Relaxed structures from a DFT study of interstitial Mo in Dy2O3 (Ia-3)

They can include metastable forms and reference structures, such as a clean host or a free molecule. Learned potentials proposed many of the starting structures, and made any amorphous part.

A periodic cell (Dy32MoO48, charge +3, net moment 3 μB), relaxed in HSE06:
81
Lattice="0 0 -10.5989 0 10.5989 0 10.5989 0 0" pbc="T T T"
Dy 0.045 5.277 -10.595
O 3.812 1.38 -9.575
O 6.772 3.926 -9.617
O 1.53 6.663 -9.538
O 8.954 9.172 -9.366
O 4.216 9.084 -9.263
O 9.541 1.514 -9.235
O 1.064 3.789 -9.221
O 6.549 6.948 -9.187
O 6.652 1.087 -9.097
O 3.943 4.295 -9.126
O 1.377 9.604 -9.143
O 9.189 6.534 -8.951
Dy 5.256 2.662 -8.311
Dy 0.243 7.969 -8.259
Dy 2.993 0.034 -7.978
Dy 7.655 5.062 -7.982
Mo 7.959 7.943 -7.956
Dy 8.262 0.225 -7.93
Dy 2.326 5.253 -7.933
Dy 5.075 7.917 -7.653
Dy 0.062 2.625 -7.6
O 6.728 9.352 -6.96
O 1.375 0.992 -6.786
O 9.265 4.2 -6.815
O 3.941 6.282 -6.768
O 4.254 1.498 -6.691
O 6.376 3.773 -6.676
O 9.368 8.938 -6.725
O 1.103 6.802 -6.648
O 6.963 6.714 -6.546
O 3.788 9.223 -6.374
O 9.145 1.361 -6.295
O 1.506 3.908 -6.336
Dy 5.273 0.009 -5.317
Dy 2.653 2.291 -5.299
Dy 7.982 2.977 -5.265
Dy 0.016 5.287 -5.3
Dy 5.32 5.258 -5.29
Dy 2.677 7.589 -5.254
Dy 0.026 10.583 -5.271
Dy 7.933 8.246 -5.073
O 6.787 1.359 -4.308
O 3.837 3.923 -4.287
O 1.513 9.208 -4.252
O 9.1 6.636 -4.213
O 1.029 1.465 -3.936
O 9.579 3.797 -3.92
O 4.31 6.773 -3.941
O 6.298 9.131 -3.939
O 3.939 1.014 -3.834
O 6.693 4.24 -3.803
O 1.395 6.323 -3.809
O 9.238 9.525 -3.786
Dy 5.302 2.639 -3.009
Dy 0.05 7.92 -2.99
Dy 2.306 0.002 -2.651
Dy 7.605 0.047 -2.674
Dy 3.012 5.285 -2.662
Dy 8.313 5.24 -2.639
Dy 0.016 2.649 -2.304
Dy 5.269 7.966 -2.323
O 9.224 1.048 -1.51
O 1.379 4.273 -1.479
O 6.679 6.361 -1.527
O 3.923 9.563 -1.504
O 6.338 1.49 -1.393
O 4.289 3.822 -1.377
O 9.619 6.755 -1.374
O 1.008 9.113 -1.372
O 3.805 6.678 -1.061
O 6.817 9.25 -1.1
O 1.481 1.364 -1.026
O 9.13 3.928 -1.005
Dy 7.985 7.64 -0.24
Dy 2.642 8.297 -0.059
Dy 5.302 0.001 -0.013
Dy 10.598 0.029 -0.023
Dy 7.935 2.31 -0.048
Dy 2.665 2.997 -0.014
Dy 5.292 5.303 -0.042

A periodic cell (Dy32MoO48, charge +2, net moment 2 μB), relaxed in HSE06:
81
Lattice="0 0 -10.5989 0 10.5989 0 10.5989 0 0" pbc="T T T"
Dy 0.029 5.286 -10.587
O 3.812 1.381 -9.573
O 6.778 3.923 -9.605
O 1.537 6.658 -9.546
O 9.015 9.174 -9.421
O 4.227 9.095 -9.254
O 9.549 1.509 -9.235
O 1.062 3.79 -9.224
O 6.516 6.906 -9.209
O 6.655 1.071 -9.097
O 3.946 4.287 -9.124
O 1.38 9.592 -9.134
O 9.205 6.491 -9.033
Dy 5.274 2.661 -8.307
Dy 0.186 7.955 -8.276
Dy 2.992 0.029 -7.974
Dy 7.652 5.136 -7.979
Mo 7.959 7.943 -7.956
Dy 8.265 0.151 -7.932
Dy 2.326 5.258 -7.938
Dy 0.044 2.626 -7.605
Dy 5.132 7.931 -7.636
O 6.712 9.395 -6.879
O 1.372 1 -6.787
O 9.261 4.216 -6.814
O 3.938 6.294 -6.778
O 4.257 1.497 -6.688
O 6.368 3.778 -6.677
O 1.091 6.791 -6.657
O 9.401 8.98 -6.703
O 6.902 6.712 -6.491
O 3.781 9.228 -6.366
O 9.139 1.364 -6.307
O 1.507 3.906 -6.338
Dy 5.289 0.002 -5.325
Dy 2.655 2.29 -5.3
Dy 7.974 2.977 -5.284
Dy 0.014 5.286 -5.306
Dy 5.328 5.277 -5.304
Dy 2.672 7.589 -5.27
Dy 0.011 10.574 -5.289
Dy 7.927 8.26 -5.09
O 6.791 1.364 -4.298
O 3.833 3.927 -4.284
O 1.509 9.209 -4.258
O 9.102 6.639 -4.223
O 1.029 1.464 -3.937
O 9.577 3.79 -3.927
O 4.301 6.782 -3.94
O 6.302 9.136 -3.917
O 3.938 1.019 -3.828
O 6.692 4.243 -3.81
O 1.395 6.322 -3.813
O 9.237 9.53 -3.775
Dy 5.304 2.643 -3.01
Dy 0.05 7.921 -2.996
Dy 7.603 0.047 -2.664
Dy 3.013 5.29 -2.659
Dy 2.305 10.596 -2.654
Dy 8.314 5.24 -2.649
Dy 0.014 2.644 -2.303
Dy 5.269 7.965 -2.317
O 9.226 1.044 -1.503
O 1.38 4.268 -1.485
O 6.68 6.356 -1.538
O 3.923 9.564 -1.5
O 6.34 1.497 -1.386
O 4.289 3.823 -1.375
O 9.615 6.75 -1.396
O 1.017 9.104 -1.373
O 3.809 6.678 -1.055
O 6.815 9.247 -1.089
O 1.485 1.36 -1.029
O 9.126 3.923 -1.015
Dy 7.99 7.626 -0.224
Dy 5.304 0.001 -0.007
Dy 10.588 0.01 -0.009
Dy 7.943 2.309 -0.029
Dy 2.664 2.997 -0.013
Dy 5.307 5.312 -0.024
Dy 2.647 8.297 -0.043

A periodic cell (Dy32MoO48, charge +1, net moment 1 μB), relaxed in HSE06:
81
Lattice="0 0 -10.5989 0 10.5989 0 10.5989 0 0" pbc="T T T"
Dy 0.011 5.299 -10.581
O 3.81 1.375 -9.571
O 6.775 3.909 -9.603
O 1.535 6.658 -9.554
O 9.063 9.198 -9.45
O 4.236 9.096 -9.255
O 9.558 1.521 -9.241
O 1.06 3.795 -9.226
O 6.465 6.838 -9.211
O 6.659 1.067 -9.109
O 3.94 4.274 -9.119
O 9.213 6.449 -9.06
O 1.392 9.589 -9.138
Dy 5.28 2.652 -8.306
Dy 0.148 7.959 -8.275
Dy 2.994 0.016 -7.969
Dy 7.638 5.153 -7.972
Mo 7.959 7.943 -7.956
Dy 8.279 0.133 -7.94
Dy 2.324 5.271 -7.943
Dy 0.038 2.635 -7.606
Dy 5.17 7.927 -7.636
O 6.704 9.437 -6.852
O 1.378 1.014 -6.793
O 9.258 4.22 -6.803
O 3.926 6.297 -6.774
O 4.258 1.492 -6.686
O 6.359 3.766 -6.67
O 1.081 6.79 -6.656
O 9.452 9.049 -6.701
O 6.854 6.688 -6.463
O 3.783 9.228 -6.358
O 9.142 1.378 -6.309
O 1.508 3.912 -6.341
Dy 2.657 2.294 -5.302
Dy 7.971 2.979 -5.285
Dy 0.01 5.292 -5.305
Dy 5.334 5.291 -5.312
Dy 2.667 7.593 -5.279
Dy 0.004 10.567 -5.304
Dy 5.308 10.587 -5.331
Dy 7.942 8.263 -5.167
O 6.796 1.363 -4.286
O 3.832 3.926 -4.279
O 1.51 9.213 -4.255
O 9.111 6.644 -4.234
O 1.036 1.47 -3.938
O 9.573 3.794 -3.924
O 4.289 6.781 -3.938
O 6.313 9.126 -3.922
O 3.941 1.02 -3.829
O 6.689 4.243 -3.807
O 1.391 6.329 -3.808
O 9.244 9.541 -3.78
Dy 5.305 2.641 -3.007
Dy 0.031 7.931 -2.992
Dy 7.609 0.021 -2.665
Dy 3.009 5.29 -2.658
Dy 2.309 10.597 -2.654
Dy 8.309 5.266 -2.648
Dy 0.014 2.646 -2.306
Dy 5.288 7.955 -2.321
O 9.229 1.044 -1.506
O 1.377 4.267 -1.484
O 6.673 6.344 -1.533
O 3.927 9.558 -1.505
O 6.344 1.492 -1.388
O 4.281 3.817 -1.375
O 9.604 6.761 -1.391
O 1.029 9.105 -1.375
O 3.809 6.673 -1.057
O 6.806 9.243 -1.079
O 1.486 1.362 -1.034
O 9.121 3.924 -1.027
Dy 7.975 7.623 -0.146
Dy 7.946 2.308 -0.029
Dy 2.66 2.993 -0.01
Dy 5.314 5.319 -0.009
Dy 2.651 8.294 -0.034
Dy 5.308 10.594 -0.007
Dy 10.584 10.595 -0.001

A periodic cell (Dy32MoO48), relaxed in HSE06:
81
Lattice="0 0 -10.5989 0 10.5989 0 10.5989 0 0" pbc="T T T"
Dy 5.312 5.316 -10.589
Dy 10.588 5.312 -10.579
Dy 5.311 10.586 -10.586
Dy 10.581 10.589 -10.585
O 3.802 1.381 -9.562
O 6.782 3.912 -9.585
O 1.523 6.654 -9.55
O 9.113 9.198 -9.475
O 4.212 9.108 -9.251
O 9.551 1.522 -9.243
O 1.044 3.796 -9.223
O 6.422 6.784 -9.199
O 6.646 1.086 -9.109
O 3.928 4.269 -9.108
O 9.198 6.422 -9.111
O 1.385 9.585 -9.115
Dy 5.28 2.663 -8.296
Dy 0.097 7.935 -8.256
Dy 2.983 0.021 -7.96
Dy 8.257 0.096 -7.961
Mo 7.947 7.95 -7.95
Dy 7.641 5.201 -7.936
Dy 2.314 5.276 -7.937
Dy 0.019 2.634 -7.601
Dy 5.202 7.961 -7.64
O 1.37 1.028 -6.788
O 9.252 4.21 -6.788
O 3.913 6.311 -6.782
O 6.698 9.475 -6.785
O 4.255 1.501 -6.674
O 6.346 3.775 -6.655
O 9.474 9.111 -6.699
O 1.088 6.788 -6.645
O 6.786 6.698 -6.423
O 9.116 1.385 -6.312
O 1.497 3.916 -6.335
O 3.776 9.242 -6.347
Dy 2.65 2.298 -5.294
Dy 7.96 2.984 -5.277
Dy 5.318 5.308 -5.313
Dy 10.586 5.31 -5.311
Dy 2.664 7.6 -5.279
Dy 5.308 10.584 -5.316
Dy 10.585 10.578 -5.309
Dy 7.962 8.256 -5.201
O 6.789 1.37 -4.27
O 3.812 3.93 -4.267
O 1.502 9.222 -4.254
O 9.109 6.645 -4.211
O 1.031 1.486 -3.93
O 9.563 3.801 -3.916
O 4.27 6.788 -3.928
O 6.313 9.115 -3.912
O 3.93 1.031 -3.811
O 6.674 4.254 -3.796
O 1.382 6.334 -3.802
O 9.243 9.549 -3.775
Dy 5.295 2.65 -2.999
Dy 0.022 7.936 -2.984
Dy 2.299 0.004 -2.65
Dy 7.601 0.018 -2.664
Dy 3 5.293 -2.648
Dy 8.296 5.279 -2.635
Dy 0.004 2.648 -2.299
Dy 5.277 7.96 -2.314
O 9.223 1.043 -1.502
O 1.368 4.267 -1.486
O 6.654 6.347 -1.522
O 3.917 9.561 -1.496
O 6.335 1.496 -1.381
O 4.267 3.811 -1.368
O 9.585 6.781 -1.385
O 1.028 9.107 -1.37
O 6.788 9.251 -1.087
O 1.487 1.368 -1.031
O 9.109 3.927 -1.028
O 3.796 6.674 -1.044
Dy 7.936 7.64 -0.096
Dy 7.937 2.314 -0.021
Dy 2.648 2.999 -0.004
Dy 2.635 8.296 -0.018

A periodic cell (Dy32MoO48, charge +6), relaxed in DD-RSH-CAM:
81
Lattice="0 0 -10.5989 0 10.5989 0 10.5989 0 0" pbc="T T T"
Dy 7.907 7.551 -10.569
O 3.166 1.348 -9.467
O 6.779 3.936 -9.537
O 1.505 6.691 -9.507
O 9.059 9.153 -9.487
Mo 1.246 1.247 -9.359
O 9.965 1.305 -9.33
O 1.139 3.163 -9.255
O 1.274 9.964 -9.298
O 3.901 4.226 -9.184
O 6.343 6.811 -9.209
O 4.224 9.146 -9.179
O 6.691 1.098 -9.099
O 9.263 6.279 -9.085
Dy 5.323 2.705 -8.228
Dy 10.545 7.864 -8.237
Dy 2.377 5.324 -7.899
Dy 7.569 5.329 -7.933
Dy 8.281 10.557 -7.901
Dy 3.173 10.394 -7.721
Dy 5.358 7.912 -7.57
O 1.351 1.14 -7.442
Dy 10.394 2.884 -7.432
O 3.931 6.311 -6.808
O 6.707 9.563 -6.795
O 4.226 1.421 -6.702
O 6.311 3.796 -6.673
O 9.131 4.401 -6.683
O 1.067 6.78 -6.668
O 9.588 9.126 -6.637
O 9.147 1.425 -6.381
O 1.42 3.902 -6.379
O 6.799 6.689 -6.326
O 3.921 9.131 -6.204
Dy 2.705 2.377 -5.281
Dy 5.328 5.328 -5.277
Dy 2.671 7.569 -5.276
Dy 7.955 8.271 -5.279
Dy 5.366 10.597 -5.257
Dy 7.912 3.035 -5.246
Dy 10.597 5.347 -5.237
Dy 10.516 10.592 -5.207
O 6.811 1.396 -4.262
O 3.795 3.931 -4.294
O 1.519 9.264 -4.325
O 9.112 6.691 -4.217
O 1.097 1.506 -3.913
O 9.563 3.809 -3.897
O 4.278 6.799 -3.916
O 6.387 9.112 -3.913
O 3.935 1.067 -3.825
O 6.689 4.278 -3.806
O 1.396 6.343 -3.794
O 9.268 9.606 -3.734
Dy 0.035 7.908 -3.053
Dy 5.328 2.672 -3.036
Dy 7.55 0.036 -2.697
Dy 3.034 5.359 -2.692
Dy 2.366 10.545 -2.739
Dy 8.27 5.325 -2.649
Dy 10.557 2.704 -2.322
Dy 5.324 7.955 -2.334
O 9.152 1.117 -1.545
O 4.401 3.922 -1.474
O 1.425 4.224 -1.457
O 6.69 6.388 -1.492
O 1.117 9.059 -1.452
O 3.967 9.588 -1.478
O 6.278 1.52 -1.341
O 9.606 6.871 -1.336
O 9.126 3.968 -1.016
O 3.808 6.708 -1.041
O 6.869 9.269 -0.998
O 1.306 1.274 -0.641
Dy 10.157 10.157 -0.448
Dy 2.885 3.172 -0.211
Dy 7.863 2.368 -0.06
Dy 10.592 5.397 -0.088
Dy 5.346 5.367 -0.008
Dy 2.703 8.282 -0.047
Dy 5.395 10.518 -0.012

A periodic cell (Dy32MoO48, charge +5, net moment 1 μB), relaxed in DD-RSH-CAM:
81
Lattice="0 0 -10.5989 0 10.5989 0 10.5989 0 0" pbc="T T T"
Dy 7.895 2.377 -10.564
Dy 5.277 5.327 -10.557
Dy 7.931 7.584 -10.567
Dy 2.656 8.271 -10.555
Dy 2.694 3.032 -10.527
Dy 0.006 5.352 -10.514
Dy 0.095 10.586 -10.477
Dy 5.255 10.595 -10.545
O 6.805 3.932 -9.571
O 9.088 9.265 -9.592
O 3.795 1.389 -9.538
O 1.493 6.692 -9.492
O 9.509 1.504 -9.2
O 1.041 3.809 -9.173
O 6.329 6.806 -9.199
O 4.226 9.113 -9.193
O 6.669 1.067 -9.096
O 3.915 4.274 -9.081
O 9.206 6.356 -9.072
O 1.346 9.598 -9.029
Dy 5.276 2.67 -8.302
Dy 10.578 7.908 -8.314
Dy 3.05 0.024 -7.958
Dy 7.57 5.353 -7.964
Dy 8.243 10.552 -8.01
Dy 2.329 5.326 -7.923
Dy 0.036 2.704 -7.604
Dy 5.276 7.957 -7.605
O 1.421 1.093 -6.826
O 9.176 4.221 -6.762
O 3.91 6.385 -6.773
O 6.649 9.582 -6.773
O 6.207 3.918 -6.74
O 9.499 9.072 -6.732
O 4.292 1.526 -6.628
O 0.991 6.844 -6.607
O 1.479 3.954 -6.307
O 6.793 6.705 -6.32
O 3.758 9.268 -6.275
O 9.258 1.298 -5.905
Dy 0.411 10.173 -5.643
Dy 7.714 3.185 -5.428
Dy 2.703 2.348 -5.318
Dy 0.001 5.348 -5.331
Dy 5.248 5.365 -5.288
Dy 2.69 7.553 -5.254
Dy 7.914 8.293 -5.315
Dy 5.259 10.566 -5.293
O 7.215 1.349 -4.208
O 3.81 3.927 -4.224
O 9.094 6.682 -4.194
O 1.571 9.141 -4.15
O 0.716 1.344 -3.993
Mo 9.367 1.3 -4.043
O 9.512 3.329 -3.963
O 9.3 9.885 -3.953
O 4.249 6.802 -3.887
O 6.336 9.101 -3.889
O 3.911 1.086 -3.775
O 6.674 4.27 -3.838
O 1.336 6.282 -3.756
Dy 5.296 2.687 -2.927
Dy 0.034 7.891 -2.928
Dy 3.037 5.322 -2.614
Dy 8.242 5.319 -2.582
Dy 2.315 10.571 -2.579
Dy 7.415 10.419 -2.505
Dy 5.25 7.912 -2.253
O 9.195 1.219 -2.165
Dy 0.218 2.908 -2.146
O 6.674 6.313 -1.481
O 3.897 9.562 -1.469
O 6.374 1.432 -1.368
O 4.295 3.791 -1.351
O 1.477 4.408 -1.351
O 9.541 6.786 -1.347
O 1.014 9.128 -1.314
O 1.44 1.432 -1.051
O 9.189 3.908 -1.045
O 3.805 6.686 -1.006
O 6.705 9.152 -0.929

A periodic cell (Dy32MoO48, charge +4, net moment 2 μB), relaxed in DD-RSH-CAM:
81
Lattice="0 0 -10.5989 0 10.5989 0 10.5989 0 0" pbc="T T T"
O 3.83 1.369 -9.614
O 6.791 3.936 -9.564
O 9.069 9.267 -9.52
O 1.809 6.775 -9.297
O 6.415 6.826 -9.255
O 9.532 1.537 -9.206
O 1.083 3.825 -9.219
O 3.99 8.819 -9.155
O 6.657 1.019 -9.131
O 3.964 4.203 -9.085
O 9.264 6.318 -9.126
O 1.419 9.359 -8.919
Dy 5.36 2.641 -8.298
Dy 10.328 7.985 -8.236
Dy 2.898 0.293 -7.98
Dy 7.627 5.273 -7.974
Dy 8.26 0.08 -7.918
Dy 2.391 5.059 -7.914
Mo 2.643 7.976 -7.946
Dy 5.555 7.967 -7.655
Dy 10.529 2.712 -7.595
O 3.865 6.594 -6.976
O 1.324 1.148 -6.807
O 9.23 4.333 -6.761
O 6.624 9.632 -6.767
O 4.205 1.528 -6.675
O 6.355 3.817 -6.685
O 1.299 7.146 -6.737
O 9.469 9.126 -6.638
O 3.484 9.178 -6.594
O 6.816 6.685 -6.373
O 9.098 1.417 -6.328
O 1.46 3.984 -6.279
Dy 10.582 0.037 -5.287
Dy 5.304 0.096 -5.268
Dy 7.951 3.025 -5.289
Dy 5.353 5.299 -5.29
Dy 2.616 2.347 -5.247
Dy 10.559 5.31 -5.227
Dy 7.91 8.326 -5.237
Dy 2.689 7.684 -5.007
O 6.763 1.4 -4.274
O 3.824 3.958 -4.304
O 9.086 6.712 -4.238
O 1.505 9.287 -4.183
O 1.023 1.522 -3.911
O 9.569 3.857 -3.917
O 4.325 6.775 -3.925
O 6.28 9.156 -3.935
O 3.907 1.086 -3.796
O 6.671 4.296 -3.821
O 1.366 6.399 -3.79
O 9.202 9.592 -3.811
Dy 5.298 2.686 -2.996
Dy 10.542 8.003 -2.982
Dy 7.598 0.03 -2.656
Dy 3 5.259 -2.668
Dy 2.289 0.094 -2.626
Dy 8.287 5.322 -2.637
Dy 10.587 2.665 -2.296
Dy 5.346 7.948 -2.313
O 9.215 1.054 -1.472
O 1.381 4.266 -1.499
O 6.685 6.359 -1.482
O 3.922 9.552 -1.505
O 6.318 1.496 -1.376
O 4.264 3.831 -1.383
O 9.607 6.795 -1.359
O 0.964 9.177 -1.368
O 3.784 6.665 -1.11
O 6.801 9.237 -1.056
O 1.464 1.394 -0.99
O 9.122 3.952 -1.02
Dy 2.601 8.269 -0.286
Dy 5.328 0.041 -0.067
Dy 7.975 7.624 -0.056
Dy 10.535 0.055 0
Dy 7.936 2.325 -0.005
Dy 2.672 3.003 -0.047
Dy 5.305 5.314 -0.007
Dy 10.582 5.255 -0.027

A periodic cell (Dy32MoO48, charge +3, net moment 3 μB), relaxed in DD-RSH-CAM:
81
Lattice="0 0 -10.5989 0 10.5989 0 10.5989 0 0" pbc="T T T"
Dy 0.047 5.278 -10.596
O 3.814 1.381 -9.572
O 6.771 3.928 -9.612
O 1.526 6.664 -9.536
O 8.948 9.167 -9.359
O 4.213 9.087 -9.262
O 9.538 1.511 -9.235
O 1.065 3.793 -9.219
O 6.556 6.954 -9.181
O 6.654 1.091 -9.099
O 3.943 4.293 -9.127
O 1.375 9.6 -9.145
O 9.184 6.54 -8.946
Dy 5.256 2.663 -8.31
Dy 0.241 7.968 -8.257
Dy 2.99 0.033 -7.979
Dy 7.656 5.064 -7.98
Mo 7.959 7.943 -7.956
Dy 8.261 0.223 -7.932
Dy 2.328 5.254 -7.933
Dy 5.077 7.918 -7.655
Dy 0.062 2.624 -7.602
O 6.734 9.345 -6.966
O 1.375 0.994 -6.784
O 9.264 4.196 -6.813
O 3.943 6.286 -6.767
O 4.253 1.494 -6.693
O 6.379 3.776 -6.677
O 9.361 8.932 -6.73
O 6.969 6.719 -6.553
O 1.105 6.8 -6.65
O 3.793 9.222 -6.376
O 9.146 1.359 -6.3
O 1.504 3.906 -6.34
Dy 5.271 0.009 -5.316
Dy 2.653 2.291 -5.299
Dy 7.983 2.975 -5.264
Dy 0.016 5.286 -5.3
Dy 5.319 5.257 -5.29
Dy 2.677 7.591 -5.255
Dy 0.026 10.584 -5.27
Dy 7.934 8.244 -5.074
O 6.786 1.359 -4.307
O 3.839 3.921 -4.284
O 9.103 6.637 -4.21
O 1.509 9.206 -4.25
O 1.032 1.464 -3.934
O 9.576 3.799 -3.919
O 4.308 6.771 -3.941
O 6.302 9.132 -3.941
O 3.938 1.017 -3.836
O 6.695 4.238 -3.807
O 1.397 6.326 -3.812
O 9.238 9.523 -3.79
Dy 5.302 2.639 -3.008
Dy 0.049 7.92 -2.987
Dy 2.307 0.002 -2.652
Dy 7.606 0.046 -2.675
Dy 3.011 5.285 -2.661
Dy 8.311 5.241 -2.638
Dy 0.016 2.648 -2.305
Dy 5.269 7.966 -2.326
O 9.222 1.05 -1.506
O 1.381 4.27 -1.477
O 6.68 6.363 -1.522
O 3.922 9.56 -1.501
O 6.341 1.488 -1.394
O 4.287 3.823 -1.379
O 9.615 6.753 -1.372
O 1.01 9.115 -1.372
O 3.809 6.68 -1.063
O 6.814 9.249 -1.103
O 1.479 1.366 -1.028
O 9.131 3.928 -1.006
Dy 7.983 7.642 -0.239
Dy 2.641 8.295 -0.058
Dy -0.001 0.03 -0.023
Dy 5.302 0.001 -0.013
Dy 7.934 2.312 -0.049
Dy 2.665 2.997 -0.014
Dy 5.292 5.302 -0.043

A periodic cell (Dy32MoO48, charge +2, net moment 2 μB), relaxed in DD-RSH-CAM:
81
Lattice="0 0 -10.5989 0 10.5989 0 10.5989 0 0" pbc="T T T"
Dy 0.029 5.286 -10.588
O 3.815 1.382 -9.57
O 6.778 3.926 -9.599
O 1.535 6.659 -9.544
O 9.016 9.169 -9.416
O 4.224 9.096 -9.253
O 9.545 1.504 -9.234
O 1.063 3.793 -9.223
O 6.52 6.912 -9.203
O 6.657 1.074 -9.1
O 3.946 4.285 -9.126
O 1.382 9.588 -9.137
O 9.204 6.497 -9.029
Dy 5.276 2.662 -8.305
Dy 0.189 7.955 -8.276
Dy 2.991 0.03 -7.974
Dy 7.654 5.143 -7.977
Mo 7.959 7.943 -7.956
Dy 8.263 0.144 -7.935
Dy 2.327 5.257 -7.937
Dy 0.043 2.626 -7.607
Dy 5.129 7.931 -7.636
O 6.713 9.389 -6.883
O 1.372 1.002 -6.786
O 9.26 4.214 -6.812
O 3.937 6.298 -6.775
O 4.255 1.494 -6.689
O 6.372 3.783 -6.678
O 1.094 6.79 -6.659
O 9.397 8.974 -6.709
O 6.901 6.717 -6.495
O 3.784 9.227 -6.368
O 9.139 1.361 -6.312
O 1.503 3.905 -6.341
Dy 5.289 0.001 -5.324
Dy 2.655 2.291 -5.3
Dy 7.974 2.975 -5.285
Dy 0.014 5.286 -5.306
Dy 5.328 5.277 -5.305
Dy 2.671 7.59 -5.268
Dy 0.009 10.574 -5.289
Dy 7.926 8.258 -5.095
O 6.789 1.364 -4.296
O 3.835 3.925 -4.28
O 1.505 9.207 -4.256
O 9.103 6.64 -4.222
O 1.031 1.462 -3.937
O 9.573 3.792 -3.927
O 4.299 6.78 -3.939
O 6.307 9.137 -3.918
O 3.937 1.022 -3.83
O 6.693 4.241 -3.814
O 1.396 6.325 -3.815
O 9.235 9.527 -3.78
Dy 5.305 2.644 -3.009
Dy 0.049 7.921 -2.994
Dy 7.605 0.047 -2.665
Dy 3.012 5.291 -2.658
Dy 2.306 10.595 -2.655
Dy 8.313 5.24 -2.648
Dy 0.014 2.643 -2.304
Dy 5.27 7.965 -2.319
O 9.224 1.046 -1.499
O 1.381 4.265 -1.483
O 6.682 6.359 -1.534
O 3.923 9.562 -1.498
O 6.344 1.495 -1.386
O 4.287 3.825 -1.376
O 9.611 6.749 -1.395
O 1.019 9.106 -1.373
O 3.814 6.679 -1.057
O 6.814 9.246 -1.091
O 1.484 1.362 -1.033
O 9.128 3.923 -1.017
Dy 7.991 7.628 -0.218
Dy 5.304 0.001 -0.007
Dy 10.589 0.01 -0.008
Dy 7.943 2.312 -0.028
Dy 2.664 2.996 -0.013
Dy 5.309 5.313 -0.024
Dy 2.647 8.296 -0.045

A periodic cell (Dy32MoO48, charge +1, net moment 1 μB), relaxed in DD-RSH-CAM:
81
Lattice="0 0 -10.5989 0 10.5989 0 10.5989 0 0" pbc="T T T"
Dy 0.01 5.3 -10.582
O 3.812 1.376 -9.568
O 6.776 3.909 -9.597
O 1.532 6.661 -9.551
O 9.064 9.196 -9.449
O 4.235 9.096 -9.252
O 9.555 1.517 -9.238
O 1.061 3.798 -9.225
O 6.466 6.837 -9.208
O 6.662 1.068 -9.109
O 3.939 4.271 -9.12
O 9.211 6.45 -9.061
O 1.393 9.584 -9.137
Dy 5.281 2.652 -8.306
Dy 0.141 7.959 -8.276
Dy 2.993 0.015 -7.969
Dy 7.638 5.161 -7.972
Mo 7.959 7.943 -7.956
Dy 8.279 0.126 -7.94
Dy 2.324 5.272 -7.943
Dy 0.038 2.635 -7.606
Dy 5.177 7.927 -7.636
O 6.706 9.436 -6.851
O 1.379 1.016 -6.792
O 9.255 4.219 -6.803
O 3.926 6.302 -6.774
O 4.256 1.49 -6.687
O 6.363 3.77 -6.673
O 1.083 6.79 -6.659
O 9.451 9.049 -6.703
O 6.854 6.691 -6.464
O 3.787 9.225 -6.361
O 9.141 1.378 -6.315
O 1.506 3.911 -6.343
Dy 2.657 2.294 -5.302
Dy 7.971 2.978 -5.285
Dy 0.009 5.293 -5.306
Dy 5.334 5.292 -5.313
Dy 2.667 7.593 -5.28
Dy 0.003 10.567 -5.305
Dy 5.309 10.586 -5.331
Dy 7.943 8.264 -5.174
O 6.796 1.363 -4.284
O 3.834 3.924 -4.277
O 1.507 9.212 -4.254
O 9.112 6.646 -4.233
O 1.039 1.468 -3.937
O 9.57 3.796 -3.924
O 4.287 6.78 -3.937
O 6.318 9.126 -3.922
O 3.94 1.023 -3.831
O 6.69 4.241 -3.81
O 1.391 6.331 -3.81
O 9.241 9.538 -3.784
Dy 5.305 2.641 -3.006
Dy 0.03 7.931 -2.992
Dy 7.609 0.02 -2.664
Dy 3.008 5.29 -2.659
Dy 2.31 10.597 -2.654
Dy 8.309 5.267 -2.649
Dy 0.013 2.646 -2.307
Dy 5.288 7.955 -2.321
O 9.227 1.046 -1.503
O 1.379 4.264 -1.482
O 6.676 6.348 -1.529
O 3.927 9.555 -1.503
O 6.347 1.49 -1.389
O 4.279 3.819 -1.376
O 9.599 6.761 -1.391
O 1.031 9.106 -1.376
O 3.812 6.675 -1.059
O 6.805 9.24 -1.08
O 1.484 1.363 -1.036
O 9.122 3.924 -1.029
Dy 7.974 7.622 -0.139
Dy 7.947 2.308 -0.028
Dy 2.661 2.993 -0.01
Dy 5.315 5.318 -0.008
Dy 2.651 8.294 -0.034
Dy 5.309 10.593 -0.007
Dy 10.584 10.594 0
